Relaxed structures: BiVO4

Films of BiVO4 with (100) faces were cut to different thicknesses. Each has the bulk's composition, and bare surfaces. Indices refer to the conventional cell of the ordered crystal (P4/nbm). The in-plane lattice was held at the bulk's, and all atoms relaxed.

The (100) surface of BiVO4 (P4/nbm), 5.6 Å film, relaxed in PBEsol:
12
Lattice="5.5858 0 0 0 4.7962 0 0 0 17.6704" pbc="T T F"
O 4.887 0.46 6.513
O 2.56 1.939 6.513
V 3.724 1.199 7.425
Bi 0.931 3.597 7.601
O 4.619 2.461 8.364
O 2.828 4.733 8.364
O 1.827 2.461 9.307
O 0.035 4.733 9.307
Bi 3.724 3.597 10.069
V 0.931 1.199 10.245
O 2.094 0.46 11.158
O 5.353 1.939 11.158

The (100) surface of BiVO4 (P4/nbm), 8.4 Å film, relaxed in PBEsol:
18
Lattice="5.5858 0 0 0 4.7962 0 0 0 20.4633" pbc="T T F"
O 4.87 0.409 6.536
O 2.578 1.989 6.536
V 3.724 1.199 7.455
Bi 0.931 3.597 7.552
O 4.662 2.451 8.357
O 2.786 4.743 8.357
O 0.01 0.094 9.276
O 1.852 2.304 9.276
V 0.931 1.199 10.232
Bi 3.724 3.597 10.232
O 1.852 0.094 11.187
O 0.01 2.304 11.187
O 2.786 2.451 12.106
O 4.662 4.743 12.106
Bi 0.931 3.597 12.911
V 3.724 1.199 13.008
O 2.578 0.409 13.927
O 4.87 1.989 13.927

The (100) surface of BiVO4 (P4/nbm), 11.2 Å film, relaxed in PBEsol:
24
Lattice="5.5858 0 0 0 4.7962 0 0 0 23.2561" pbc="T T F"
O 4.873 0.442 6.489
O 2.575 1.956 6.489
V 3.724 1.199 7.416
Bi 0.931 3.597 7.542
O 4.647 2.474 8.322
O 2.801 4.721 8.322
O 5.558 0.073 9.216
O 1.89 2.326 9.216
Bi 3.724 3.597 10.098
V 0.931 1.199 10.183
O 1.854 0.129 11.11
O 0.008 2.269 11.11
O 4.647 0.129 12.146
O 2.801 2.269 12.146
V 3.724 1.199 13.073
Bi 0.931 3.597 13.159
O 2.765 0.073 14.041
O 4.682 2.326 14.041
O 1.854 2.474 14.934
O 0.008 4.721 14.934
Bi 3.724 3.597 15.714
V 0.931 1.199 15.84
O 2.08 0.442 16.767
O 5.368 1.956 16.767
